Relaxed structures: Co4Pt4Ni

In Co4Pt4Ni, one Pt atom in 12 was replaced by Cu or Ag. All runs used one cell of 27 atoms, in which the atoms and the lattice relaxed.

Cu substituting for Pt in Co4Pt4Ni (I4/mmm), 1 in 12, spin-polarized, relaxed in PBEsol:
{"group": "Fmm2", "cell": {"a": 10.895, "b": 11.174, "c": 11.133}, "sites": [["Co", "8c", 0, 0.1723, 0.8263], ["Co", "8c", 0, 0.1769, 0.1735], ["Co", "16e", 0.1674, 0.1746, 0.3263], ["Co", "16e", 0.1677, 0.1721, 0.673], ["Cu", "4a", 0, 0, 0.336], ["Ni", "4a", 0, 0, 0.9991], ["Ni", "8d", 0.1681, 0, 0.5005], ["Pt", "4a", 0, 0, 0.6649], ["Pt", "8c", 0, 0.1633, 0.4947], ["Pt", "8d", 0.1584, 0, 0.1716], ["Pt", "8d", 0.1681, 0, 0.8327], ["Pt", "16e", 0.1659, 0.1668, 0.0011]]}

Ag substituting for Pt in Co4Pt4Ni (I4/mmm), 1 in 12, spin-polarized, relaxed in PBEsol:
{"group": "Fmm2", "cell": {"a": 10.915, "b": 11.22, "c": 11.23}, "sites": [["Ag", "4a", 0, 0, 0.6646], ["Co", "8c", 0, 0.1739, 0.1737], ["Co", "8c", 0, 0.1764, 0.8284], ["Co", "16e", 0.1671, 0.1729, 0.3269], ["Co", "16e", 0.1686, 0.1762, 0.6742], ["Ni", "4a", 0, 0, 0.0002], ["Ni", "8d", 0.1677, 0, 0.4969], ["Pt", "4a", 0, 0, 0.3336], ["Pt", "8c", 0, 0.1671, 0.4993], ["Pt", "8d", 0.1652, 0, 0.8333], ["Pt", "8d", 0.1682, 0, 0.1668], ["Pt", "16e", 0.1669, 0.1664, 0.0003]]}
